Relaxed structures: Ba2Mg3In4Al

In Ba2Mg3In4Al, one Mg atom in 9 (4-fold site) was replaced by Zn or Sn. All runs used one cell of 30 atoms, in which the atoms and the lattice relaxed.

Ba2Mg3In4Al (C222), relaxed in r2SCAN:
{"group": "C222", "cell": {"a": 6.791, "b": 6.828, "c": 12.396}, "sites": [["Al", "2b", 0, 0.5, 0], ["Ba", "4k", 0.25, 0.25, 0.7561], ["In", "2c", 0, 0.5, 0.5], ["In", "2d", 0, 0, 0.5], ["In", "4k", 0.25, 0.25, 0.1306], ["Mg", "2a", 0, 0, 0], ["Mg", "4k", 0.25, 0.25, 0.3635]]}

Ba2Mg3In4Al (C222), relaxed in PBEsol:
{"group": "C222", "cell": {"a": 6.706, "b": 6.74, "c": 12.294}, "sites": [["Al", "2b", 0, 0.5, 0], ["Ba", "4k", 0.25, 0.25, 0.7571], ["In", "2c", 0, 0.5, 0.5], ["In", "2d", 0, 0, 0.5], ["In", "4k", 0.25, 0.25, 0.131], ["Mg", "2a", 0, 0, 0], ["Mg", "4k", 0.25, 0.25, 0.3619]]}

Ba2Mg3In4Al (C222), relaxed in r2SCAN+rVV10:
{"group": "C222", "cell": {"a": 6.751, "b": 6.786, "c": 12.352}, "sites": [["Al", "2b", 0, 0.5, 0], ["Ba", "4k", 0.25, 0.25, 0.756], ["In", "2c", 0, 0.5, 0.5], ["In", "2d", 0, 0, 0.5], ["In", "4k", 0.25, 0.25, 0.1308], ["Mg", "2a", 0, 0, 0], ["Mg", "4k", 0.25, 0.25, 0.363]]}

Zn substituting for Mg (4-fold site) in Ba2Mg3In4Al (C222), 1 in 9, relaxed in r2SCAN:
{"group": "C222", "cell": {"a": 6.816, "b": 20.381, "c": 12.282}, "sites": [["Al", "2b", 0, 0.5, 0], ["Al", "4g", 0, 0.1701, 0], ["Ba", "4k", 0.25, 0.25, 0.7541], ["Ba", "8l", 0.2498, 0.0828, 0.2384], ["In", "2c", 0, 0.5, 0.5], ["In", "2d", 0, 0, 0.5], ["In", "4h", 0, 0.1643, 0.5], ["In", "4h", 0, 0.336, 0.5], ["In", "4k", 0.25, 0.25, 0.1333], ["In", "8l", 0.2384, 0.0807, 0.8761], ["Mg", "4g", 0, 0.3324, 0], ["Mg", "4k", 0.25, 0.25, 0.3666], ["Mg", "8l", 0.2493, 0.0824, 0.64], ["Zn", "2a", 0, 0, 0]]}

Zn substituting for Mg (4-fold site) in Ba2Mg3In4Al (C222), 1 in 9, relaxed in PBEsol:
{"group": "C222", "cell": {"a": 6.728, "b": 20.127, "c": 12.179}, "sites": [["Al", "2b", 0, 0.5, 0], ["Al", "4g", 0, 0.17, 0], ["Ba", "4k", 0.25, 0.25, 0.7555], ["Ba", "8l", 0.2497, 0.4171, 0.2373], ["In", "2c", 0, 0.5, 0.5], ["In", "2d", 0, 0, 0.5], ["In", "4h", 0, 0.1643, 0.5], ["In", "4h", 0, 0.336, 0.5], ["In", "4k", 0.25, 0.25, 0.1337], ["In", "8l", 0.2379, 0.0806, 0.8759], ["Mg", "4g", 0, 0.3327, 0], ["Mg", "4k", 0.25, 0.25, 0.3651], ["Mg", "8l", 0.2495, 0.0824, 0.642], ["Zn", "2a", 0, 0, 0]]}

Zn substituting for Mg (4-fold site) in Ba2Mg3In4Al (C222), 1 in 9, relaxed in r2SCAN+rVV10:
{"group": "C222", "cell": {"a": 6.777, "b": 20.252, "c": 12.235}, "sites": [["Al", "2b", 0, 0.5, 0], ["Al", "4g", 0, 0.17, 0], ["Ba", "4k", 0.25, 0.25, 0.7542], ["Ba", "8l", 0.25, 0.4171, 0.2386], ["In", "2c", 0, 0.5, 0.5], ["In", "2d", 0, 0, 0.5], ["In", "4h", 0, 0.1644, 0.5], ["In", "4h", 0, 0.336, 0.5], ["In", "4k", 0.25, 0.25, 0.1335], ["In", "8l", 0.2383, 0.0807, 0.876], ["Mg", "4g", 0, 0.3325, 0], ["Mg", "4k", 0.25, 0.25, 0.3661], ["Mg", "8l", 0.2494, 0.0824, 0.6406], ["Zn", "2a", 0, 0, 0]]}

Sn substituting for Mg (4-fold site) in Ba2Mg3In4Al (C222), 1 in 9, relaxed in r2SCAN:
{"group": "C222", "cell": {"a": 6.881, "b": 20.511, "c": 12.263}, "sites": [["Al", "2b", 0, 0.5, 0], ["Al", "4g", 0, 0.1728, 0], ["Ba", "4k", 0.25, 0.25, 0.753], ["Ba", "8l", 0.2489, 0.0821, 0.2402], ["In", "2c", 0, 0.5, 0.5], ["In", "2d", 0, 0, 0.5], ["In", "4h", 0, 0.1653, 0.5], ["In", "4h", 0, 0.3352, 0.5], ["In", "4k", 0.25, 0.25, 0.1354], ["In", "8l", 0.2482, 0.4138, 0.8713], ["Mg", "4g", 0, 0.3293, 0], ["Mg", "4k", 0.25, 0.25, 0.3676], ["Mg", "8l", 0.249, 0.0827, 0.6362], ["Sn", "2a", 0, 0, 0]]}

Sn substituting for Mg (4-fold site) in Ba2Mg3In4Al (C222), 1 in 9, relaxed in PBEsol:
{"group": "C222", "cell": {"a": 6.786, "b": 20.247, "c": 12.176}, "sites": [["Al", "2b", 0, 0.5, 0], ["Al", "4g", 0, 0.1721, 0], ["Ba", "4k", 0.25, 0.25, 0.7546], ["Ba", "8l", 0.249, 0.082, 0.2391], ["In", "2c", 0, 0.5, 0.5], ["In", "2d", 0, 0, 0.5], ["In", "4h", 0, 0.1653, 0.5], ["In", "4h", 0, 0.3351, 0.5], ["In", "4k", 0.25, 0.25, 0.1358], ["In", "8l", 0.2474, 0.4136, 0.8708], ["Mg", "4g", 0, 0.3294, 0], ["Mg", "4k", 0.25, 0.25, 0.366], ["Mg", "8l", 0.2492, 0.0826, 0.638], ["Sn", "2a", 0, 0, 0]]}

Sn substituting for Mg (4-fold site) in Ba2Mg3In4Al (C222), 1 in 9, relaxed in r2SCAN+rVV10:
{"group": "C222", "cell": {"a": 6.837, "b": 20.39, "c": 12.217}, "sites": [["Al", "2b", 0, 0.5, 0], ["Al", "4g", 0, 0.1727, 0], ["Ba", "4k", 0.25, 0.25, 0.7529], ["Ba", "8l", 0.2488, 0.0821, 0.2405], ["In", "2c", 0, 0.5, 0.5], ["In", "2d", 0, 0, 0.5], ["In", "4h", 0, 0.1653, 0.5], ["In", "4h", 0, 0.3352, 0.5], ["In", "4k", 0.25, 0.25, 0.1358], ["In", "8l", 0.248, 0.4138, 0.871], ["Mg", "4g", 0, 0.3293, 0], ["Mg", "4k", 0.25, 0.25, 0.3674], ["Mg", "8l", 0.2491, 0.0826, 0.6366], ["Sn", "2a", 0, 0, 0]]}
